Relaxed structures: Ga8P7As

In Ga8P7As, every P atom was replaced by N or Sb. Each began in the structure of Ga8P7As, and the atoms and the lattice relaxed within its symmetry.

Ga8N7As (F-43m), relaxed in PBE (Quantum ESPRESSO):
{"group": "F-43m", "cell": {"a": 9.424}, "sites": [["As", "4d", 0.25, 0.25, 0.75], ["Ga", "16e", 0.1124, 0.1124, 0.6124], ["Ga", "16e", 0.1255, 0.1255, 0.1255], ["N", "4c", 0.25, 0.25, 0.25], ["N", "24f", 0, 0, 0.2498]]}

Ga8Sb7As (F-43m), relaxed in PBE (Quantum ESPRESSO):
{"group": "F-43m", "cell": {"a": 12.313}, "sites": [["As", "4d", 0.25, 0.25, 0.75], ["Ga", "16e", 0.1247, 0.1247, 0.1247], ["Ga", "16e", 0.1295, 0.1295, 0.6295], ["Sb", "4c", 0.25, 0.25, 0.25], ["Sb", "24f", 0, 0, 0.25]]}
